Relaxed structures: Ti2NbRh3

Films of Ti2NbRh3 with (110) faces were cut to different thicknesses. Each has the bulk's composition, and bare surfaces. The in-plane lattice was held at the bulk's, and all atoms relaxed.

The (110) surface of Ti2NbRh3 (P4/mmm), 4.1 Å film, relaxed in r2SCAN:
12
Lattice="10.4206 0 0 0 4.1602 0 0 0 15.0579" pbc="T T F"
Ti 3.566 2.08 6.411
Ti 6.855 2.08 6.411
Rh 2.092 0 6.641
Rh 5.21 0 6.598
Rh 8.328 0 6.641
Nb 0 2.08 6.667
Nb 0 0 8.39
Rh 2.092 2.08 8.417
Rh 8.328 2.08 8.417
Rh 5.21 2.08 8.46
Ti 3.566 0 8.647
Ti 6.855 0 8.647

The (110) surface of Ti2NbRh3 (P4/mmm), 4.1 Å film, relaxed in PBEsol:
12
Lattice="10.4341 0 0 0 4.1156 0 0 0 15.0579" pbc="T T F"
Ti 3.571 2.058 6.416
Ti 6.863 2.058 6.416
Rh 5.217 0 6.607
Rh 2.077 0 6.65
Rh 8.358 0 6.65
Nb 0 2.058 6.665
Nb 0 0 8.393
Rh 2.077 2.058 8.408
Rh 8.358 2.058 8.408
Rh 5.217 2.058 8.451
Ti 3.571 0 8.642
Ti 6.863 0 8.642

The (110) surface of Ti2NbRh3 (P4/mmm), 6.2 Å film, relaxed in r2SCAN:
18
Lattice="10.4206 0 0 0 4.1602 0 0 0 17.1158" pbc="T T F"
Ti 3.564 2.08 6.277
Ti 6.857 2.08 6.277
Rh 5.21 0 6.54
Rh 1.993 0 6.643
Rh 8.427 0 6.643
Nb 0 2.08 6.752
Nb 0 0 8.558
Ti 3.597 0 8.558
Ti 6.823 0 8.558
Rh 2.149 2.08 8.558
Rh 5.21 2.08 8.558
Rh 8.272 2.08 8.558
Nb 0 2.08 10.363
Rh 1.993 0 10.472
Rh 8.427 0 10.472
Rh 5.21 0 10.575
Ti 3.564 2.08 10.839
Ti 6.857 2.08 10.839

The (110) surface of Ti2NbRh3 (P4/mmm), 6.2 Å film, relaxed in PBEsol:
18
Lattice="10.4341 0 0 0 4.1156 0 0 0 17.1158" pbc="T T F"
Ti 3.562 2.058 6.294
Ti 6.872 2.058 6.294
Rh 5.217 0 6.552
Rh 1.99 0 6.663
Rh 8.444 0 6.663
Nb 0 2.058 6.772
Nb 0 0 8.558
Ti 3.609 0 8.558
Ti 6.825 0 8.558
Rh 2.149 2.058 8.558
Rh 5.217 2.058 8.558
Rh 8.285 2.058 8.558
Nb 0 2.058 10.344
Rh 1.99 0 10.453
Rh 8.444 0 10.453
Rh 5.217 0 10.563
Ti 3.562 2.058 10.822
Ti 6.872 2.058 10.822

The (110) surface of Ti2NbRh3 (P4/mmm), 8.2 Å film, relaxed in r2SCAN:
24
Lattice="10.4206 0 0 0 4.1602 0 0 0 19.1737" pbc="T T F"
Ti 3.5 2.08 6.221
Ti 6.92 2.08 6.221
Rh 5.21 0 6.5
Rh 1.952 0 6.636
Rh 8.469 0 6.636
Nb 0 2.08 6.763
Ti 3.591 0 8.448
Ti 6.829 0 8.448
Rh 5.21 2.08 8.5
Rh 2.113 2.08 8.558
Rh 8.307 2.08 8.558
Nb 0 0 8.665
Nb 0 2.08 10.509
Rh 2.113 0 10.616
Rh 8.307 0 10.616
Rh 5.21 0 10.674
Ti 3.591 2.08 10.725
Ti 6.829 2.08 10.725
Nb 0 0 12.411
Rh 1.952 2.08 12.538
Rh 8.469 2.08 12.538
Rh 5.21 2.08 12.673
Ti 3.5 0 12.953
Ti 6.92 0 12.953

The (110) surface of Ti2NbRh3 (P4/mmm), 8.2 Å film, relaxed in PBEsol:
24
Lattice="10.4341 0 0 0 4.1156 0 0 0 19.1737" pbc="T T F"
Ti 3.495 2.058 6.25
Ti 6.939 2.058 6.25
Rh 5.217 0 6.527
Rh 1.942 0 6.662
Rh 8.493 0 6.662
Nb 0 2.058 6.784
Ti 3.599 0 8.459
Ti 6.835 0 8.459
Rh 5.217 2.058 8.51
Rh 2.099 2.058 8.57
Rh 8.335 2.058 8.57
Nb 0 0 8.674
Nb 0 2.058 10.5
Rh 2.099 0 10.604
Rh 8.335 0 10.604
Rh 5.217 0 10.664
Ti 3.599 2.058 10.715
Ti 6.835 2.058 10.715
Nb 0 0 12.39
Rh 1.942 2.058 12.512
Rh 8.493 2.058 12.512
Rh 5.217 2.058 12.647
Ti 3.495 0 12.924
Ti 6.939 0 12.924
